Relaxed structures: TiAl3N4

One point defect at a time was put into TiAl3N4: N vacancy (next to 5 Al and 1 Ti); Al vacancy (site 1 of 2); Al-on-Ti antisite. The perfect cell has 40 atoms. Its lattice was held, and the atoms relaxed.

A neutral N vacancy (next to 5 Al and 1 Ti) in TiAl3N4 (I4/mmm), 40-atom cell, relaxed in r2SCAN:
{"group": "I4", "cell": {"a": 9.181, "c": 8.228}, "sites": [["Al", "2a", 0, 0, 0.4993], ["Al", "4b", 0, 0.5, 0.2511], ["Al", "8c", 0.097, 0.1969, 0.2469], ["Al", "8c", 0.1004, 0.7002, 0.9997], ["Al", "8c", 0.1022, 0.203, 0.753], ["N", "2a", 0, 0, 0.2583], ["N", "4b", 0, 0.5, 0.0007], ["N", "8c", 0.0993, 0.1978, 0.505], ["N", "8c", 0.1004, 0.702, 0.2411], ["N", "8c", 0.101, 0.6948, 0.7596], ["N", "8c", 0.1012, 0.2018, 0.9989], ["Ti", "2a", 0, 0, 0.9671], ["Ti", "8c", 0.1018, 0.6987, 0.5035]]}

A neutral N vacancy (next to 5 Al and 1 Ti) in TiAl3N4 (I4/mmm), 40-atom cell, relaxed in PBEsol:
{"group": "I4", "cell": {"a": 9.171, "c": 8.221}, "sites": [["Al", "2a", 0, 0, 0.4979], ["Al", "4b", 0, 0.5, 0.2509], ["Al", "8c", 0.0976, 0.1975, 0.2476], ["Al", "8c", 0.1003, 0.7002, 0.9999], ["Al", "8c", 0.1022, 0.2034, 0.7526], ["N", "2a", 0, 0, 0.2566], ["N", "4b", 0, 0.5, 0.0006], ["N", "8c", 0.0991, 0.1978, 0.5044], ["N", "8c", 0.1001, 0.7016, 0.2413], ["N", "8c", 0.1006, 0.6965, 0.7594], ["N", "8c", 0.1009, 0.2012, 0.9988], ["Ti", "2a", 0, 0, 0.9741], ["Ti", "8c", 0.1017, 0.6984, 0.5029]]}

A neutral Al vacancy (site 1 of 2) in TiAl3N4 (I4/mmm), 40-atom cell, relaxed in r2SCAN:
{"group": "I4/m", "cell": {"a": 9.181, "c": 8.228}, "sites": [["Al", "4d", 0, 0.5, 0.25], ["Al", "8h", 0.0967, 0.7017, 0], ["Al", "16i", 0.0979, 0.1933, 0.2566], ["N", "4c", 0, 0.5, 0], ["N", "4e", 0, 0, 0.2438], ["N", "8h", 0.0989, 0.2011, 0], ["N", "8h", 0.107, 0.2124, 0.5], ["N", "16i", 0.0976, 0.7015, 0.2457], ["Ti", "2a", 0, 0, 0], ["Ti", "8h", 0.0978, 0.7066, 0.5]]}

A neutral Al vacancy (site 1 of 2) in TiAl3N4 (I4/mmm), 40-atom cell, relaxed in PBEsol:
{"group": "I4/m", "cell": {"a": 9.171, "c": 8.221}, "sites": [["Al", "4d", 0, 0.5, 0.25], ["Al", "8h", 0.0968, 0.7016, 0], ["Al", "16i", 0.098, 0.1935, 0.2564], ["N", "4c", 0, 0.5, 0], ["N", "4e", 0, 0, 0.2438], ["N", "8h", 0.0991, 0.2011, 0], ["N", "8h", 0.1064, 0.2114, 0.5], ["N", "16i", 0.0981, 0.7011, 0.2459], ["Ti", "2a", 0, 0, 0], ["Ti", "8h", 0.0979, 0.7066, 0.5]]}

A neutral Al-on-Ti antisite in TiAl3N4 (I4/mmm), 40-atom cell, relaxed in r2SCAN:
{"group": "I4/m", "cell": {"a": 9.181, "c": 8.228}, "sites": [["Al", "2a", 0, 0, 0], ["Al", "2b", 0, 0, 0.5], ["Al", "4d", 0, 0.5, 0.25], ["Al", "8h", 0.0997, 0.7014, 0], ["Al", "16i", 0.1, 0.199, 0.2478], ["N", "4c", 0, 0.5, 0], ["N", "4e", 0, 0, 0.2533], ["N", "8h", 0.0963, 0.1944, 0], ["N", "8h", 0.1, 0.1995, 0.5], ["N", "16i", 0.1009, 0.6996, 0.2412], ["Ti", "8h", 0.0975, 0.701, 0.5]]}

A neutral Al-on-Ti antisite in TiAl3N4 (I4/mmm), 40-atom cell, relaxed in PBEsol:
{"group": "I4/m", "cell": {"a": 9.171, "c": 8.221}, "sites": [["Al", "2a", 0, 0, 0], ["Al", "2b", 0, 0, 0.5], ["Al", "4d", 0, 0.5, 0.25], ["Al", "8h", 0.0998, 0.7011, 0], ["Al", "16i", 0.1, 0.1992, 0.2481], ["N", "4c", 0, 0.5, 0], ["N", "4e", 0, 0, 0.2533], ["N", "8h", 0.0965, 0.1949, 0], ["N", "8h", 0.1001, 0.1996, 0.5], ["N", "16i", 0.1009, 0.6995, 0.2418], ["Ti", "8h", 0.0978, 0.701, 0.5]]}
